Relaxed structures: InTe

The amount of As in InTe was varied, by putting it in place of one In atom in cells of 54, 32 and 16 atoms. In each cell the atoms and the lattice relaxed.

As substituting for In in InTe (Fm-3m), 3.7% As, relaxed in PBEsol:
{"group": "Fm-3m", "cell": {"a": 18.465}, "sites": [["As", "4a", 0, 0, 0], ["In", "24e", 0, 0, 0.3308], ["In", "32f", 0.1666, 0.1666, 0.3334], ["In", "48h", 0, 0.1666, 0.1666], ["Te", "4b", 0, 0, 0.5], ["Te", "24e", 0, 0, 0.1602], ["Te", "32f", 0.1665, 0.1665, 0.1665], ["Te", "48i", 0, 0.1673, 0.3327]]}

As substituting for In in InTe (Fm-3m), 3.7% As, relaxed in r2SCAN (doubtful: the cell's symmetry or starting geometry may have kept it from a lower structure):
{"group": "Fm-3m", "cell": {"a": 18.684}, "sites": [["As", "4a", 0, 0, 0], ["In", "24e", 0, 0, 0.3311], ["In", "32f", 0.1664, 0.1664, 0.3336], ["In", "48h", 0, 0.1665, 0.1665], ["Te", "4b", 0, 0, 0.5], ["Te", "24e", 0, 0, 0.1605], ["Te", "32f", 0.1664, 0.1664, 0.1664], ["Te", "48i", 0, 0.1679, 0.3321]]}

As substituting for In in InTe (Fm-3m), 3.7% As, relaxed in HSE06 (doubtful: the cell's symmetry or starting geometry may have kept it from a lower structure):
{"group": "Fm-3m", "cell": {"a": 18.66}, "sites": [["As", "4a", 0, 0, 0], ["In", "24e", 0, 0, 0.3325], ["In", "32f", 0.1662, 0.1662, 0.3338], ["In", "48h", 0, 0.1664, 0.1664], ["Te", "4b", 0, 0, 0.5], ["Te", "24e", 0, 0, 0.1578], ["Te", "32f", 0.165, 0.165, 0.165], ["Te", "48i", 0, 0.1701, 0.3299]]}

As substituting for In in InTe (Fm-3m), 6.25% As, relaxed in PBEsol:
{"group": "R3m", "cell": {"a": 17.368, "c": 10.636}, "sites": [["As", "3a", 0, 0, 0.0021], ["In", "9b", 0.0833, 0.1666, 0.6688], ["In", "9b", 0.1666, 0.0833, 0.3351], ["In", "9b", 0.1667, 0.3334, 0.3353], ["In", "18c", 0.0835, 0.4168, 0.6686], ["Te", "3a", 0, 0, 0.5019], ["Te", "9b", 0, 0.5, 0.5019], ["Te", "9b", 0.0814, 0.1627, 0.1647], ["Te", "9b", 0.1627, 0.0814, 0.8392], ["Te", "18c", 0.0833, 0.4167, 0.1686]]}

As substituting for In in InTe (Fm-3m), 12.5% As, relaxed in PBEsol:
{"group": "R3m", "cell": {"a": 8.66, "c": 21.222}, "sites": [["As", "3a", 0, 0, 0.9999], ["In", "3a", 0, 0, 0.5], ["In", "9b", 0, 0.5, 0], ["In", "9b", 0.1667, 0.3333, 0.8333], ["Te", "3a", 0, 0, 0.25], ["Te", "3a", 0, 0, 0.75], ["Te", "9b", 0.0084, 0.5042, 0.7479], ["Te", "9b", 0.1708, 0.3417, 0.5854]]}
